Crystal record: Ru2PtNi (Pmm2)

The starting structure is a calculated one from the Alexandria database (agm003183504).

How was it computed?
Structure relaxed by r2SCAN in our DFT code. Relaxed separately: PBEsol (our DFT code).

Computing times, on virtual CPUs of a shared Intel Xeon server
Method | k-points | One run
r2SCAN (our DFT code) | 15×11×8 | 2.5 min on 1 CPU
PBEsol (our DFT code) | 15×11×8 | 2.1 min on 1 CPU
MS1 (VASP) | 15×11×8 | not given
rSCAN (VASP) | 15×11×8 | not given
HSE06 (our DFT code) | 12×9×7 | 2.1 min on 4 CPUs
HSE12s+SOC (our DFT code) | 12×9×7 | 8.7 min on 16 CPUs
One run is the wall time to compute the 4-atom cell from scratch, at fixed geometry with those k-points, plus any analysis of its bands, orbitals and charges, which differs between methods.

The properties listed below are for a state with no moment on Ni. The plasma energy is the unscreened one, from the bands' slopes on the Fermi surface, which was sampled on a fine grid of its own, and not on the k-mesh. It is not the plasmon's energy, which is shifted by transitions between bands. Among metals that have been measured, Drude fits to optical data mostly come within 10% of such values for simple and noble metals. They are up to about 40% lower for transition metals and their compounds, and lower still for strongly correlated ones. The mean over directions is a root mean square. Spin-orbit coupling can matter with Pt: in tests on metals with 5d elements, it lowered the plasma energy by 5% typically and 17% at most. The resistivity is only the part that phonons cause in a perfect, ordered crystal, by the Boltzmann equation with harmonic phonons and no thermal expansion. In tests, half of 74 compounds measured 1.1 to 2 times r2SCAN's value, or 1.2 to 2.1 times PBEsol's, in part from their defects. A quarter measured more, carbides often several times as much, and a few about a third less than was computed. Spin-orbit coupling is left out, and can matter with Pt: in tests with Ta, W, Re, Ir and Pt, leaving it out put the resistivity 4 to 36% low. The mean over directions is the inverse of the mean conductivity, and is near a polycrystal's value.

Where are the atoms?
The crystal is orthorhombic (Pmm2). Its primitive cell in POSCAR format:
Ru2PtNi
1.0
2.6847 0 0
0 3.7041 0
0 0 5.3361
Ni Ru Pt
1 2 1
Direct
0 0 0
0 0 0.4766
0.5 0.5 0.2467
0.5 0.5 0.756

What does the calculation predict?
Method | Formation energy (eV/atom) | Volume per atom (Å³) | Resistivity from phonons at 300 K (mean over directions), in μΩ cm | Drude plasma energy (mean over directions), in eV
r2SCAN | 0.023 | 13.27 | 12.7 | 6.12
PBEsol | 0.010 | 13.09 | 11.5 | 6.08

It has no band gap in r2SCAN, and the states at the Fermi level are mainly Ru d and Ni d. It has none in HSE06 or HSE12s+SOC either.

What is known of its stability?
At 0 K, r2SCAN finds no imaginary vibration in a supercell of 160 atoms. In r2SCAN it is unstable against its elements.